Tetragonal SrW2Si2C from first principles

This crystal was modelled from SrMo2Si2C (P4/mmm) by replacing Mo by W.

How was it computed?
The geometry is from r2SCAN (our DFT code, 500 eV cutoff) under symmetry constraints. Values from the hybrid HSE06 (our DFT code) follow a separate relaxation.

Computing times, on virtual CPUs of a shared AMD EPYC server
Method | k-points | One run
r2SCAN (our DFT code) | 8×8×6 | 44 s on 1 CPU
LAK (VASP) | 8×8×6 | not given
HSE06 (our DFT code) | 7×7×5 | 44 s on 2 CPUs
One run is the wall time to compute the 6-atom cell from scratch, at fixed geometry with those k-points, plus any analysis of its bands, orbitals and charges, which differs between methods.

The formation energy's elemental references include diamond-cubic C. The plasma energy is the unscreened one, from the bands' slopes on the Fermi surface, which was sampled on a fine grid of its own, and not on the k-mesh. It is not the plasmon's energy, which is shifted by transitions between bands. Among metals that have been measured, Drude fits to optical data mostly come within 10% of such values for simple and noble metals. They are up to about 40% lower for transition metals and their compounds, and lower still for strongly correlated ones. The mean over directions is a root mean square, and can be far from the value in any one direction: here the values in the basal plane and along c differ by a factor of up to 1.8. Spin-orbit coupling can matter with W: in tests on metals with 5d elements, it lowered the plasma energy by 5% typically and 17% at most. The resistivity is only the part that phonons cause in a perfect, ordered crystal, by the Boltzmann equation with harmonic phonons and no thermal expansion. In tests, half of 74 compounds measured 1.1 to 2 times r2SCAN's value, or 1.2 to 2.1 times PBEsol's, in part from their defects. A quarter measured more, carbides often several times as much, and a few about a third less than was computed. Spin-orbit coupling is left out, and can matter with W: in tests with Ta, W, Re, Ir and Pt, leaving it out put the resistivity 4 to 36% low. The mean over directions is the inverse of the mean conductivity, and is near a polycrystal's value. HSE06 tends to make a metal's bands too wide and its moments too large, so a GGA is often nearer to measurement.

Where are the atoms?
The crystal is tetragonal, P4/mmm (No. 123), with a = 4.207 Å, c = 5.602 Å. Its sites are C 1b (0, 0, 1/2); Si 2h (1/2, 1/2, 0.224); Sr 1a (0, 0, 0); W 2e (0, 1/2, 1/2).

What is known of its stability?
At 0 K, r2SCAN finds no imaginary vibration in a supercell of 108 atoms.

What does the calculation predict?
Method | Formation energy (eV/atom) | Volume per atom (Å³) | Resistivity from phonons at 300 K (mean over directions), in μΩ cm | Drude plasma energy (mean over directions), in eV
r2SCAN | −0.250 | 16.52 | 53.1 | 3.69
HSE06 | −0.196 | 16.38 | n/a | n/a

It has no band gap in r2SCAN, and the states at the Fermi level are mainly W d. It has none in HSE06 either.